Computed properties of Cr2As (Fm-3m)

This crystal was built from Cr2N (Pbcn) by replacing N by As.

How was it computed?
Structure relaxed by PBEsol in our DFT code. Relaxed separately: the hybrid HSE06 (our DFT code).

Computing times, on virtual CPUs of a shared AMD EPYC server
Method | k-points | One run
PBEsol (our DFT code) | 6×5×5 | 71 s on 1 CPU
r2SCAN (our DFT code) | 6×5×5 | 47 s on 2 CPUs
HSE06 (our DFT code) | 6×5×5 | 84 s on 16 CPUs
One run is the wall time to compute the 12-atom cell from scratch, at fixed geometry with those k-points, plus any analysis of its bands, orbitals and charges, which differs between methods.

An atom moved by 0.9 Å as the cell relaxed, so its bonds may not be those that it was built with. The cell's proportions changed by 25% as it relaxed. PBEsol: This metal's shear constants change too much with the k-mesh or smearing to give. HSE06 tends to make a metal's bands too wide and its moments too large, so a GGA is often nearer to measurement. Bulk Cr2As was computed with parallel spins. At its relaxed geometry under PBEsol, the lower of two antiparallel starts ends about 90 meV per magnetic atom lower, so the moment, gap and stability given are not the ground state's.

Where are the atoms?
The crystal is cubic (Fm-3m). Its 12-atom cell in extended XYZ format, in Å:
12
Lattice="5.6035 0 0 0 5.6035 0 0 0 5.6035" pbc="T T T"
As 0 1.401 4.203
As 0 4.203 1.401
As 2.802 1.401 1.401
As 2.802 4.203 4.203
Cr 1.401 0 2.802
Cr 4.203 0 2.802
Cr 1.401 2.802 0
Cr 4.203 2.802 0
Cr 4.203 2.802 2.802
Cr 1.401 2.802 2.802
Cr 4.203 0 0
Cr 1.401 0 0

What does the calculation predict?
Property | PBEsol | HSE06
Formation energy (eV/atom) | 0.325 | n/a
Spin moment per atom (μB) | 1.33 | 3.00
Volume per atom (Å³) | 14.66 | n/a
Bulk modulus (GPa) | 154 | n/a

It has no band gap in PBEsol, and the states at the Fermi level are mainly Cr d. It has none in HSE06 either. The machine-learned potential PET-OMat-S disagrees on the volume per atom, giving 15.71 Å³. OFR2 in the program VASP has no result, as it failed a test of convergence. PBEsol+DMFT in the program w2dynamics has no result, as its moments came out too far above those with which the cell was relaxed.

What is known of its stability?
At 0 K, PBEsol finds no imaginary vibration at the zone centre, though r2SCAN in our DFT code finds it unstable in this magnetic order. In PBEsol it is unstable against its elements.